Tetragonal Hf2AgIn from first principles

Hf2AgIn was built from Hf2CuIn (P4/mmm) by replacing Cu by Ag.

Method
r2SCAN: meta-GGA DFT (our DFT code), gave the structure
HSE06: hybrid DFT (our DFT code), relaxed for itself

Computing times, on virtual CPUs of a shared AMD EPYC server
Method | k-points | One run
r2SCAN (our DFT code) | 13×13×5 | 40 s on 1 CPU
rSCAN (VASP) | 13×13×5 | not given
r2SCAN-L (VASP) | 13×13×5 | not given
HSE06 (our DFT code) | 11×11×4 | 40 s on 6 CPUs
HISS (our DFT code) | 11×11×4 | 29 s on 6 CPUs
One run is the wall time to compute the 4-atom cell from scratch, at fixed geometry with those k-points, plus any analysis of its bands, orbitals and charges, which differs between methods.

The plasma energy is the unscreened one, from the bands' slopes on the Fermi surface, which was sampled on a fine grid of its own, and not on the k-mesh. It is not the plasmon's energy, which is shifted by transitions between bands. Among metals that have been measured, Drude fits to optical data mostly come within 10% of such values for simple and noble metals. They are up to about 40% lower for transition metals and their compounds, and lower still for strongly correlated ones. The mean over directions is a root mean square. Spin-orbit coupling can matter with Hf: in tests on metals with 5d elements, it lowered the plasma energy by 5% typically and 17% at most. The resistivity is only the part that phonons cause in a perfect, ordered crystal, by the Boltzmann equation with harmonic phonons and no thermal expansion. In tests, half of 74 compounds measured 1.1 to 2 times r2SCAN's value, or 1.2 to 2.1 times PBEsol's, in part from their defects. A quarter measured more, carbides often several times as much, and a few about a third less than was computed. Spin-orbit coupling is left out, and can matter with Hf: in tests with Ta, W, Re, Ir and Pt, leaving it out put the resistivity 4 to 36% low. The mean over directions is the inverse of the mean conductivity, and is near a polycrystal's value. HSE06 tends to make a metal's bands too wide and its moments too large, so a GGA is often nearer to measurement.

Structure
The crystal is tetragonal (P4/mmm). Its primitive cell in extended XYZ format, in Å:
4
Lattice="3.0992 0 0 0 3.0992 0 0 0 8.4404" pbc="T T T"
Ag 1.55 1.55 0
In 1.55 1.55 4.22
Hf 0 0 2.019
Hf 0 0 6.421

Properties
Method | Formation energy (eV/atom) | Volume per atom (Å³) | Resistivity from phonons at 300 K (mean over directions), in μΩ cm | Drude plasma energy (mean over directions), in eV
r2SCAN | −0.089 | 20.27 | 26.0 | 4.57
HSE06 | −0.050 | 20.54 | n/a | n/a

It has no band gap in r2SCAN, and the states at the Fermi level are mainly Hf d. It has none in HSE06 or HISS either.

Stability
At 0 K, r2SCAN finds no imaginary vibration in a supercell of 128 atoms.